Relaxed structures: In4Ga3As4Sb3

The amount of Te in In4Ga3As4Sb3 was varied, by putting it in place of one As atom (next to 4 Ga) in cells of 42 and 14 atoms. In each cell the atoms and the lattice relaxed.

In4Ga3As4Sb3 (R3m), relaxed in r2SCAN (our DFT code):
{"group": "R3m", "cell": {"a": 4.328, "c": 74.506}, "sites": [["As", "3a", 0, 0, 0.2854], ["As", "3a", 0, 0, 0.5763], ["As", "3a", 0, 0, 0.7086], ["As", "3a", 0, 0, 0.8622], ["Ga", "3a", 0, 0, 0.2522], ["Ga", "3a", 0, 0, 0.6755], ["Ga", "3a", 0, 0, 0.9612], ["In", "3a", 0, 0, 0.1072], ["In", "3a", 0, 0, 0.3869], ["In", "3a", 0, 0, 0.5408], ["In", "3a", 0, 0, 0.827], ["Sb", "3a", 0, 0, 0.1447], ["Sb", "3a", 0, 0, 0.425], ["Sb", "3a", 0, 0, 0.997]]}

In4Ga3As4Sb3 (R3m), relaxed in PBEsol (our DFT code):
{"group": "R3m", "cell": {"a": 4.311, "c": 74.184}, "sites": [["As", "3a", 0, 0, 0.1378], ["As", "3a", 0, 0, 0.2914], ["As", "3a", 0, 0, 0.4237], ["As", "3a", 0, 0, 0.7146], ["Ga", "3a", 0, 0, 0.0388], ["Ga", "3a", 0, 0, 0.3245], ["Ga", "3a", 0, 0, 0.7479], ["In", "3a", 0, 0, 0.173], ["In", "3a", 0, 0, 0.4592], ["In", "3a", 0, 0, 0.613], ["In", "3a", 0, 0, 0.8928], ["Sb", "3a", 0, 0, 0.003], ["Sb", "3a", 0, 0, 0.575], ["Sb", "3a", 0, 0, 0.8553]]}

In4Ga3As4Sb3 (R3m), relaxed in N12 (VASP):
{"group": "R3m", "cell": {"a": 4.312, "c": 74.174}, "sites": [["As", "3a", 0, 0, 0.138], ["As", "3a", 0, 0, 0.2912], ["As", "3a", 0, 0, 0.4239], ["As", "3a", 0, 0, 0.7147], ["Ga", "3a", 0, 0, 0.0387], ["Ga", "3a", 0, 0, 0.3243], ["Ga", "3a", 0, 0, 0.7479], ["In", "3a", 0, 0, 0.1731], ["In", "3a", 0, 0, 0.4594], ["In", "3a", 0, 0, 0.613], ["In", "3a", 0, 0, 0.8929], ["Sb", "3a", 0, 0, 0.0029], ["Sb", "3a", 0, 0, 0.5749], ["Sb", "3a", 0, 0, 0.8553]]}

In4Ga3As4Sb3 (R3m), relaxed in r2SCAN+SOC (our DFT code):
{"group": "R3m", "cell": {"a": 4.328, "c": 74.446}, "sites": [["As", "3a", 0, 0, 0.2854], ["As", "3a", 0, 0, 0.5762], ["As", "3a", 0, 0, 0.7086], ["As", "3a", 0, 0, 0.8621], ["Ga", "3a", 0, 0, 0.2522], ["Ga", "3a", 0, 0, 0.6755], ["Ga", "3a", 0, 0, 0.9612], ["In", "3a", 0, 0, 0.1071], ["In", "3a", 0, 0, 0.387], ["In", "3a", 0, 0, 0.5407], ["In", "3a", 0, 0, 0.8269], ["Sb", "3a", 0, 0, 0.1447], ["Sb", "3a", 0, 0, 0.4251], ["Sb", "3a", 0, 0, 0.9971]]}

In4Ga3As4Sb3 (R3m), relaxed in HSE06 (our DFT code):
{"group": "R3m", "cell": {"a": 4.331, "c": 74.444}, "sites": [["As", "3a", 0, 0, 0.2853], ["As", "3a", 0, 0, 0.5758], ["As", "3a", 0, 0, 0.709], ["As", "3a", 0, 0, 0.8618], ["Ga", "3a", 0, 0, 0.252], ["Ga", "3a", 0, 0, 0.6759], ["Ga", "3a", 0, 0, 0.9616], ["In", "3a", 0, 0, 0.1071], ["In", "3a", 0, 0, 0.3875], ["In", "3a", 0, 0, 0.5403], ["In", "3a", 0, 0, 0.8265], ["Sb", "3a", 0, 0, 0.1447], ["Sb", "3a", 0, 0, 0.4253], ["Sb", "3a", 0, 0, 0.9974]]}

In4Ga3As4Sb3 (R3m), relaxed in LDA (CP2K):
{"group": "R3m", "cell": {"a": 4.28, "c": 73.598}, "sites": [["As", "3a", 0, 0, 0.2854], ["As", "3a", 0, 0, 0.5763], ["As", "3a", 0, 0, 0.7086], ["As", "3a", 0, 0, 0.8621], ["Ga", "3a", 0, 0, 0.2521], ["Ga", "3a", 0, 0, 0.6754], ["Ga", "3a", 0, 0, 0.9613], ["In", "3a", 0, 0, 0.1071], ["In", "3a", 0, 0, 0.3871], ["In", "3a", 0, 0, 0.5408], ["In", "3a", 0, 0, 0.8269], ["Sb", "3a", 0, 0, 0.1447], ["Sb", "3a", 0, 0, 0.4251], ["Sb", "3a", 0, 0, 0.9971]]}

Te substituting for As (next to 4 Ga) in In4Ga3As4Sb3 (R3m), 8.33% Te, relaxed in r2SCAN (our DFT code) (doubtful: the k-mesh, or the interpolation on it, may be too coarse):
42
Lattice="6.5575 -3.7933 -0.0015 6.5513 3.7825 -0.0029 2.1753 1.2561 24.7867" pbc="T T T"
Sb 4.364 -0.007 0.127
Sb 8.747 -0.011 0.128
Sb 13.11 -0.003 0.127
Ga 4.159 -0.125 2.758
Ga 8.926 -0.124 2.762
Ga 13.101 0.208 2.761
Te 6.549 1.254 3.519
As 2.182 1.259 3.593
As 10.921 1.252 3.59
Ga 2.182 1.26 6.091
Ga 10.921 1.253 6.088
Ga 6.551 1.256 6.235
As 6.555 -1.276 6.774
As 10.918 -1.268 6.773
As 8.743 2.522 6.773
In 6.554 -1.276 9.452
In 10.917 -1.268 9.45
In 8.743 2.522 9.45
As 4.375 0 10.286
As 8.735 -0.004 10.284
As 6.552 3.778 10.284
In 4.368 -0.004 12.923
In 8.736 -0.007 12.922
In 6.549 3.78 12.922
Sb 8.741 -2.531 14.026
Sb 6.552 1.257 14.029
Sb 10.923 1.254 14.024
In 8.735 -2.533 16.836
In 10.92 1.248 16.834
In 6.544 1.252 16.839
Sb 8.734 2.516 17.936
Sb 6.552 -1.271 17.951
Sb 4.363 2.52 17.951
In 6.545 -1.275 20.779
In 4.356 2.515 20.779
In 8.726 2.512 20.759
As 4.355 -0.012 21.612
As 8.73 -0.006 21.611
As 6.548 3.774 21.611
Ga 4.361 -0.008 24.063
Ga 8.731 -0.015 24.063
Ga 13.098 -0.015 24.061

Te substituting for As (next to 4 Ga) in In4Ga3As4Sb3 (R3m), 8.33% Te, relaxed in PBEsol (our DFT code) (doubtful: the k-mesh, or the interpolation on it, may be too coarse):
42
Lattice="6.5262 -3.7922 -0.0023 6.5043 3.7542 -0.0048 2.1547 1.243 24.7132" pbc="T T T"
Sb 6.533 -3.783 0.133
Sb 4.346 -0.01 0.13
Sb 8.698 -0.023 0.13
Ga 4.134 -0.134 2.756
Ga 8.858 -0.14 2.761
Ga 13.016 0.168 2.759
Te 6.506 1.236 3.507
As 2.164 1.249 3.586
As 10.851 1.224 3.582
Ga 2.163 1.247 6.078
Ga 10.849 1.223 6.073
Ga 6.505 1.234 6.215
As 10.855 -1.287 6.749
As 8.686 2.493 6.749
As 6.517 -1.286 6.751
In 6.513 -1.288 9.415
In 10.851 -1.291 9.413
In 8.681 2.489 9.413
As 8.684 -0.024 10.249
As 6.506 3.749 10.249
As 4.349 -0.011 10.252
In 4.335 -0.019 12.874
In 8.678 -0.03 12.871
In 6.497 3.747 12.871
Sb 6.514 1.238 13.989
Sb 10.859 1.225 13.984
Sb 2.171 1.252 13.989
In 8.68 -2.544 16.78
In 6.494 1.229 16.782
In 10.844 1.217 16.778
Sb 6.515 -1.279 17.902
Sb 10.858 -1.291 17.899
Sb 8.676 2.488 17.885
In 6.501 -1.287 20.72
In 10.844 -1.299 20.718
In 8.662 2.48 20.698
As 4.327 -0.022 21.543
As 8.675 -0.025 21.542
As 6.498 3.744 21.542
Ga 4.334 -0.018 23.995
Ga 8.676 -0.035 23.993
Ga 13.016 -0.042 23.991

Te substituting for As (next to 4 Ga) in In4Ga3As4Sb3 (R3m), 8.33% Te, relaxed in N12 (VASP) (doubtful: the k-mesh, or the interpolation on it, may be too coarse):
42
Lattice="6.5291 -3.7789 -0.0018 6.5219 3.7665 -0.0032 2.1644 1.251 24.6883" pbc="T T T"
Sb 4.347 -0.005 0.128
Sb 8.708 -0.009 0.128
Sb 13.053 -0.004 0.127
Ga 4.146 -0.119 2.754
Ga 8.883 -0.119 2.756
Ga 13.043 0.206 2.755
Te 6.52 1.252 3.508
As 8.7 -2.522 3.586
As 10.872 1.248 3.584
Ga 10.871 1.246 6.076
Ga 2.171 1.254 6.079
Ga 6.521 1.249 6.211
As 6.525 -1.271 6.755
As 10.87 -1.265 6.753
As 8.703 2.51 6.753
In 6.524 -1.273 9.416
In 10.869 -1.268 9.414
In 8.701 2.507 9.414
As 4.353 -0.004 10.248
As 8.697 -0.007 10.246
As 6.521 3.761 10.246
In 4.346 -0.008 12.871
In 8.696 -0.012 12.87
In 6.517 3.761 12.87
Sb 6.522 1.249 13.966
Sb 10.874 1.245 13.962
Sb 2.172 1.254 13.965
In 8.697 -2.525 16.763
In 6.515 1.244 16.766
In 10.87 1.242 16.761
Sb 6.523 -1.268 17.868
Sb 4.344 2.509 17.869
Sb 8.694 2.505 17.856
In 6.516 -1.269 20.689
In 4.338 2.506 20.69
In 8.688 2.502 20.672
As 4.337 -0.011 21.519
As 8.692 -0.006 21.518
As 6.519 3.76 21.518
Ga 4.343 -0.007 23.968
Ga 8.691 -0.015 23.967
Ga 13.04 -0.014 23.966

Te substituting for As (next to 4 Ga) in In4Ga3As4Sb3 (R3m), 8.33% Te, relaxed in HSE06 (our DFT code):
42
Lattice="6.559 -3.7868 0.0001 6.559 3.7867 0.0002 2.1868 1.2623 24.7915" pbc="T T T"
Sb 4.367 -0.003 0.149
Sb 8.75 -0.003 0.149
Sb 13.117 0.006 0.15
Ga 4.184 -0.109 2.797
Ga 8.934 -0.109 2.797
Ga 13.118 0.217 2.797
Te 6.559 1.262 3.519
As 2.186 1.262 3.591
As 10.932 1.262 3.591
Ga 2.187 1.262 6.09
Ga 10.932 1.262 6.091
Ga 6.559 1.262 6.231
As 6.559 -1.272 6.778
As 10.923 -1.258 6.778
As 8.754 2.529 6.778
In 6.56 -1.269 9.445
In 10.926 -1.258 9.445
In 8.753 2.529 9.445
As 4.377 0.003 10.295
As 8.742 0.003 10.295
As 6.56 3.782 10.295
In 4.374 0 12.932
In 8.745 0.001 12.932
In 6.56 3.786 12.932
Sb 2.187 1.263 14.028
Sb 6.559 1.262 14.031
Sb 10.933 1.262 14.028
In 8.746 -2.522 16.836
In 6.557 1.261 16.838
In 10.935 1.261 16.836
Sb 6.559 -1.263 17.941
Sb 4.373 2.525 17.941
Sb 8.746 2.525 17.93
In 6.559 -1.263 20.766
In 4.373 2.524 20.766
In 8.746 2.524 20.75
As 4.367 -0.003 21.61
As 8.745 0.006 21.61
As 6.564 3.783 21.61
Ga 4.375 0.001 24.072
Ga 8.745 -0.002 24.072
Ga 13.116 0.001 24.072

Te substituting for As (next to 4 Ga) in In4Ga3As4Sb3 (R3m), 8.33% Te, relaxed in LDA (CP2K) (doubtful: the k-mesh, or the interpolation on it, may be too coarse):
42
Lattice="6.481 -3.7538 -0.0021 6.4701 3.7349 -0.0042 2.1447 1.2381 24.5034" pbc="T T T"
Sb 6.487 -3.744 0.126
Sb 4.318 -0.004 0.123
Sb 8.644 -0.01 0.124
Ga 4.116 -0.122 2.727
Ga 8.806 -0.123 2.731
Ga 12.941 0.186 2.729
Te 6.468 1.236 3.477
As 10.787 1.231 3.55
As 2.153 1.243 3.554
Ga 2.153 1.241 6.029
Ga 10.786 1.23 6.025
Ga 6.468 1.235 6.166
As 6.475 -1.269 6.698
As 10.784 -1.262 6.696
As 8.636 2.486 6.696
In 6.472 -1.269 9.344
In 10.783 -1.265 9.342
In 8.631 2.482 9.341
As 4.319 -0.007 10.172
As 8.628 -0.013 10.17
As 6.468 3.727 10.17
In 4.309 -0.013 12.779
In 8.625 -0.018 12.777
In 6.463 3.727 12.777
Sb 2.154 1.242 13.87
Sb 6.47 1.234 13.872
Sb 10.789 1.228 13.866
In 8.629 -2.51 16.641
In 6.461 1.232 16.643
In 10.785 1.226 16.639
Sb 6.473 -1.26 17.741
Sb 10.789 -1.265 17.739
Sb 8.626 2.482 17.725
In 6.465 -1.264 20.533
In 10.781 -1.269 20.531
In 8.618 2.478 20.513
As 4.302 -0.013 21.355
As 8.624 -0.01 21.354
As 6.466 3.728 21.354
Ga 4.31 -0.008 23.79
Ga 8.626 -0.019 23.789
Ga 12.94 -0.02 23.787

Te substituting for As (next to 4 Ga) in In4Ga3As4Sb3 (R3m), 25% Te, relaxed in r2SCAN (our DFT code) (doubtful: the k-mesh, or the interpolation on it, may be too coarse):
14
Lattice="-4.43 0 0 2.215 -3.8365 0 0.0001 -2.5577 25.0428" pbc="T T T"
Ga -2.215 -3.837 2.644
Te 0 -2.558 3.676
Ga 0 -2.558 6.495
As -2.215 -1.279 6.962
In -2.215 -1.279 9.651
As -2.215 -3.837 10.468
In -2.215 -3.837 13.112
Sb 0 -2.558 14.178
In 0 -2.558 16.995
Sb 0 -5.115 18.067
In 0 -5.115 20.898
As -2.215 -3.837 21.727
Ga -2.215 -3.837 24.182
Sb 0 -2.558 25.027

Te substituting for As (next to 4 Ga) in In4Ga3As4Sb3 (R3m), 25% Te, relaxed in PBEsol (our DFT code) (doubtful: the k-mesh, or the interpolation on it, may be too coarse):
14
Lattice="-4.4092 0.0001 0 2.2047 -3.8185 0 0.0001 -2.5457 24.9143" pbc="T T T"
Ga -2.205 -3.818 2.637
Te 0 -2.545 3.666
Ga 0 -2.546 6.461
As -2.205 -1.273 6.918
In -2.204 -1.273 9.596
As -2.204 -3.818 10.41
In -2.204 -3.819 13.042
Sb 0 -2.546 14.105
In 0 -2.546 16.906
Sb 0 -5.091 17.975
In 0 -5.091 20.791
As -2.204 -3.818 21.612
Ga -2.204 -3.818 24.064
Sb 0 -2.546 24.902

Te substituting for As (next to 4 Ga) in In4Ga3As4Sb3 (R3m), 25% Te, relaxed in N12 (VASP) (doubtful: the k-mesh, or the interpolation on it, may be too coarse):
14
Lattice="-4.4085 0 0 2.2043 -3.8179 0 0.0001 -2.5453 25.017" pbc="T T T"
Ga -2.204 -3.818 2.62
Te 0 -2.545 3.677
Ga 0 -2.545 6.482
As -2.204 -1.273 6.986
In -2.204 -1.273 9.666
As -2.204 -3.818 10.486
In -2.204 -3.818 13.118
Sb 0 -2.545 14.174
In 0 -2.545 16.98
Sb 0 -5.091 18.041
In 0 -5.091 20.86
As -2.204 -3.818 21.682
Ga -2.204 -3.818 24.13
Sb 0 -2.545 24.979

Te substituting for As (next to 4 Ga) in In4Ga3As4Sb3 (R3m), 25% Te, relaxed in r2SCAN+SOC (our DFT code) (doubtful: the k-mesh, or the interpolation on it, may be too coarse):
14
Lattice="-4.4328 0 0 2.2164 -3.8389 0 0.0001 -2.5593 24.9967" pbc="T T T"
Ga -2.216 -3.839 2.648
Te 0 -2.559 3.664
Ga 0 -2.559 6.49
As -2.216 -1.28 6.941
In -2.216 -1.28 9.627
As -2.216 -3.839 10.442
In -2.216 -3.839 13.084
Sb 0 -2.559 14.148
In 0 -2.559 16.964
Sb 0 -5.119 18.034
In 0 -5.119 20.864
As -2.216 -3.839 21.689
Ga -2.216 -3.839 24.145
Sb 0 -2.559 24.987

Te substituting for As (next to 4 Ga) in In4Ga3As4Sb3 (R3m), 25% Te, relaxed in HSE06 (our DFT code) (doubtful: the k-mesh, or the interpolation on it, may be too coarse):
14
Lattice="-4.4312 0 0 2.2156 -3.8376 0 0.0001 -2.5584 25.0784" pbc="T T T"
Ga -2.216 -3.838 2.649
Te 0 -2.558 3.682
Ga 0 -2.558 6.512
As -2.216 -1.279 6.989
In -2.216 -1.279 9.687
As -2.216 -3.838 10.497
In -2.216 -3.838 13.142
Sb 0 -2.558 14.201
In 0 -2.558 17.016
Sb 0 -5.117 18.08
In 0 -5.117 20.909
As -2.216 -3.838 21.736
Ga -2.216 -3.838 24.197
Sb 0 -2.558 25.06

Te substituting for As (next to 4 Ga) in In4Ga3As4Sb3 (R3m), 25% Te, relaxed in LDA (CP2K) (doubtful: the k-mesh, or the interpolation on it, may be too coarse):
14
Lattice="-4.3782 0 0 2.1891 -3.7917 0 0.0001 -2.5278 24.6923" pbc="T T T"
Ga -2.189 -3.792 2.615
Te 0 -2.528 3.625
Ga 0 -2.528 6.397
As -2.189 -1.264 6.853
In -2.189 -1.264 9.511
As -2.189 -3.792 10.318
In -2.189 -3.792 12.934
Sb 0 -2.528 13.98
In 0 -2.528 16.759
Sb 0 -5.056 17.811
In 0 -5.056 20.603
As -2.189 -3.792 21.42
Ga -2.189 -3.792 23.857
Sb 0 -2.528 24.681
